Relaxed structures: AgInSb

In AgInSb, every Ag atom was replaced by Cu or Au. Each began in the structure of AgInSb, and the atoms and the lattice relaxed within its symmetry.

AgInSb (I4mm), unstable to distortion according to a learned potential, relaxed in PBEsol:
{"group": "I4mm", "cell": {"a": 3.213, "c": 13.203}, "sites": [["Ag", "2a", 0, 0, 0.3326], ["In", "2a", 0, 0, 0.6835], ["Sb", "2a", 0, 0, 0.9839]]}

AgInSb (I4mm), unstable to distortion according to a learned potential, relaxed in r2SCAN+SOC:
{"group": "I4mm", "cell": {"a": 3.227, "c": 13.676}, "sites": [["Ag", "2a", 0, 0, 0.3318], ["In", "2a", 0, 0, 0.6854], ["Sb", "2a", 0, 0, 0.9828]]}

AgInSb (I4mm), unstable to distortion according to a learned potential, relaxed in HSE06:
{"group": "I4mm", "cell": {"a": 3.246, "c": 13.481}, "sites": [["Ag", "2a", 0, 0, 0.3341], ["In", "2a", 0, 0, 0.6803], ["Sb", "2a", 0, 0, 0.9857]]}

AgInSb (I4mm), unstable to distortion according to a learned potential, relaxed in HSE03:
{"group": "I4mm", "cell": {"a": 3.251, "c": 13.488}, "sites": [["Ag", "2a", 0, 0, 0.334], ["In", "2a", 0, 0, 0.6803], ["Sb", "2a", 0, 0, 0.9857]]}

CuInSb (I4mm), unstable to distortion according to a learned potential, relaxed in r2SCAN:
{"group": "I4mm", "cell": {"a": 3.166, "c": 12.982}, "sites": [["Cu", "2a", 0, 0, 0.3357], ["In", "2a", 0, 0, 0.6968], ["Sb", "2a", 0, 0, 0.9675]]}

CuInSb (I4mm), unstable to distortion according to a learned potential, relaxed in PBEsol:
{"group": "I4mm", "cell": {"a": 3.149, "c": 12.531}, "sites": [["Cu", "2a", 0, 0, 0.3354], ["In", "2a", 0, 0, 0.693], ["Sb", "2a", 0, 0, 0.9717]]}

CuInSb (I4mm), unstable to distortion according to a learned potential, relaxed in r2SCAN+SOC:
{"group": "I4mm", "cell": {"a": 3.168, "c": 12.952}, "sites": [["Cu", "2a", 0, 0, 0.3353], ["In", "2a", 0, 0, 0.697], ["Sb", "2a", 0, 0, 0.9677]]}

CuInSb (I4mm), unstable to distortion according to a learned potential, relaxed in HSE06:
{"group": "I4mm", "cell": {"a": 3.2, "c": 12.657}, "sites": [["Cu", "2a", 0, 0, 0.3373], ["In", "2a", 0, 0, 0.6911], ["Sb", "2a", 0, 0, 0.9716]]}

CuInSb (I4mm), unstable to distortion according to a learned potential, relaxed in HSE03:
{"group": "I4mm", "cell": {"a": 3.205, "c": 12.667}, "sites": [["Cu", "2a", 0, 0, 0.3373], ["In", "2a", 0, 0, 0.6912], ["Sb", "2a", 0, 0, 0.9715]]}

AuInSb (I4mm), unstable to distortion according to a learned potential, relaxed in PBEsol:
{"group": "I4mm", "cell": {"a": 3.275, "c": 12.581}, "sites": [["Au", "2a", 0, 0, 0.3313], ["In", "2a", 0, 0, 0.6846], ["Sb", "2a", 0, 0, 0.984]]}

AuInSb (I4mm), unstable to distortion according to a learned potential, relaxed in r2SCAN+SOC:
{"group": "I4mm", "cell": {"a": 3.293, "c": 12.857}, "sites": [["Au", "2a", 0, 0, 0.3298], ["In", "2a", 0, 0, 0.6876], ["Sb", "2a", 0, 0, 0.9827]]}

AuInSb (I4mm), unstable to distortion according to a learned potential, relaxed in HSE06:
{"group": "I4mm", "cell": {"a": 3.275, "c": 12.957}, "sites": [["Au", "2a", 0, 0, 0.3314], ["In", "2a", 0, 0, 0.6847], ["Sb", "2a", 0, 0, 0.9839]]}

AuInSb (I4mm), unstable to distortion according to a learned potential, relaxed in HSE03:
{"group": "I4mm", "cell": {"a": 3.281, "c": 12.957}, "sites": [["Au", "2a", 0, 0, 0.3313], ["In", "2a", 0, 0, 0.6847], ["Sb", "2a", 0, 0, 0.984]]}

CuInSb (I4mm), held on the lattice of AgInSb, relaxed in r2SCAN:
{"group": "I4mm", "cell": {"a": 3.209, "c": 13.874}, "sites": [["Cu", "2a", 0, 0, 0.3384], ["In", "2a", 0, 0, 0.7035], ["Sb", "2a", 0, 0, 0.9581]]}

CuInSb (I4mm), held on the lattice of AgInSb, relaxed in PBEsol:
{"group": "I4mm", "cell": {"a": 3.212, "c": 13.206}, "sites": [["Cu", "2a", 0, 0, 0.3387], ["In", "2a", 0, 0, 0.6974], ["Sb", "2a", 0, 0, 0.9638]]}

CuInSb (I4mm), held on the lattice of AgInSb, relaxed in r2SCAN+SOC:
{"group": "I4mm", "cell": {"a": 3.226, "c": 13.679}, "sites": [["Cu", "2a", 0, 0, 0.3385], ["In", "2a", 0, 0, 0.7032], ["Sb", "2a", 0, 0, 0.9584]]}

CuInSb (I4mm), held on the lattice of AgInSb, relaxed in HSE06:
{"group": "I4mm", "cell": {"a": 3.245, "c": 13.486}, "sites": [["Cu", "2a", 0, 0, 0.342], ["In", "2a", 0, 0, 0.6958], ["Sb", "2a", 0, 0, 0.9622]]}

CuInSb (I4mm), held on the lattice of AgInSb, relaxed in HSE03:
{"group": "I4mm", "cell": {"a": 3.251, "c": 13.488}, "sites": [["Cu", "2a", 0, 0, 0.342], ["In", "2a", 0, 0, 0.6959], ["Sb", "2a", 0, 0, 0.9621]]}
